Relaxed structures: C2N2O6S2

Hydrostatic pressure was applied to C2N2O6S2. The atoms and the lattice relaxed at each pressure.

C2N2O6S2 (C2/c), relaxed in r2SCAN+D3(BJ):
{"group": "C2/c", "cell": {"a": 6.762, "b": 7.857, "c": 11.625, "beta": 96.07}, "sites": [["C", "8f", 0.0706, 0.0576, 0.4741], ["N", "8f", 0.2498, 0.0618, 0.5223], ["O", "8f", 0.0126, 0.1391, 0.1152], ["O", "8f", 0.1177, 0.2881, 0.8835], ["O", "8f", 0.2183, 0.4774, 0.2598], ["S", "8f", 0.2356, 0.4329, 0.8659]]}

C2N2O6S2 (C2/c), relaxed in r2SCAN+D3(BJ)-ATM:
{"group": "C2/c", "cell": {"a": 6.791, "b": 7.883, "c": 11.66, "beta": 96.25}, "sites": [["C", "8f", 0.0703, 0.0576, 0.4744], ["N", "8f", 0.2488, 0.0617, 0.5228], ["O", "8f", 0.0127, 0.1391, 0.1146], ["O", "8f", 0.119, 0.2884, 0.8839], ["O", "8f", 0.2188, 0.4786, 0.26], ["S", "8f", 0.2364, 0.4326, 0.8661]]}

C2N2O6S2 (C2/c), at 1.5 GPa, relaxed in r2SCAN+D3(BJ)-ATM:
{"group": "C2/c", "cell": {"a": 6.609, "b": 7.668, "c": 11.324, "beta": 95.5}, "sites": [["C", "8f", 0.0721, 0.0588, 0.473], ["N", "8f", 0.2448, 0.4372, 0.4786], ["O", "8f", 0.0129, 0.1426, 0.118], ["O", "8f", 0.109, 0.2846, 0.8812], ["O", "8f", 0.2156, 0.4748, 0.2554], ["S", "8f", 0.2312, 0.4322, 0.8637]]}

C2N2O6S2 (C2/c), at 3 GPa, relaxed in r2SCAN+D3(BJ)-ATM:
{"group": "C2/c", "cell": {"a": 6.492, "b": 7.528, "c": 11.15, "beta": 95.02}, "sites": [["C", "8f", 0.0735, 0.0596, 0.4722], ["N", "8f", 0.2405, 0.4368, 0.4797], ["O", "8f", 0.0128, 0.145, 0.1197], ["O", "8f", 0.1025, 0.2819, 0.8795], ["O", "8f", 0.2142, 0.4722, 0.2533], ["S", "8f", 0.228, 0.4318, 0.8626]]}

C2N2O6S2 (C2/c), at 4.5 GPa, relaxed in r2SCAN+D3(BJ):
{"group": "C2/c", "cell": {"a": 6.39, "b": 7.407, "c": 11.019, "beta": 94.6}, "sites": [["C", "8f", 0.0747, 0.0602, 0.4715], ["N", "8f", 0.2365, 0.4369, 0.4808], ["O", "8f", 0.0127, 0.1471, 0.121], ["O", "8f", 0.0968, 0.2794, 0.878], ["O", "8f", 0.2133, 0.4696, 0.2519], ["S", "8f", 0.2253, 0.4314, 0.8618]]}

C2N2O6S2 (C2/c), at 4.5 GPa, relaxed in r2SCAN+D3(BJ)-ATM:
{"group": "C2/c", "cell": {"a": 6.402, "b": 7.422, "c": 11.034, "beta": 94.66}, "sites": [["C", "8f", 0.0745, 0.0601, 0.4716], ["N", "8f", 0.237, 0.4369, 0.4806], ["O", "8f", 0.0127, 0.1469, 0.1208], ["O", "8f", 0.0974, 0.2798, 0.8782], ["O", "8f", 0.2134, 0.47, 0.252], ["S", "8f", 0.2256, 0.4315, 0.8619]]}

C2N2O6S2 (C2/c), at 4.5 GPa, relaxed in HSE06+D3(BJ):
{"group": "C2/c", "cell": {"a": 6.381, "b": 7.436, "c": 11.061, "beta": 94.78}, "sites": [["C", "8f", 0.0742, 0.0602, 0.4721], ["N", "8f", 0.2385, 0.4368, 0.4798], ["O", "8f", 0.0159, 0.1456, 0.12], ["O", "8f", 0.1004, 0.2806, 0.8793], ["O", "8f", 0.2154, 0.4722, 0.2532], ["S", "8f", 0.2292, 0.4305, 0.8624]]}

C2N2O6S2 (C2/c), at 6 GPa, relaxed in r2SCAN+D3(BJ)-ATM:
{"group": "C2/c", "cell": {"a": 6.334, "b": 7.335, "c": 10.936, "beta": 94.42}, "sites": [["C", "8f", 0.0753, 0.0606, 0.4712], ["N", "8f", 0.2344, 0.437, 0.4812], ["O", "8f", 0.0128, 0.1489, 0.1217], ["O", "8f", 0.0934, 0.2779, 0.8772], ["O", "8f", 0.2128, 0.4688, 0.2509], ["S", "8f", 0.2238, 0.4309, 0.8613]]}
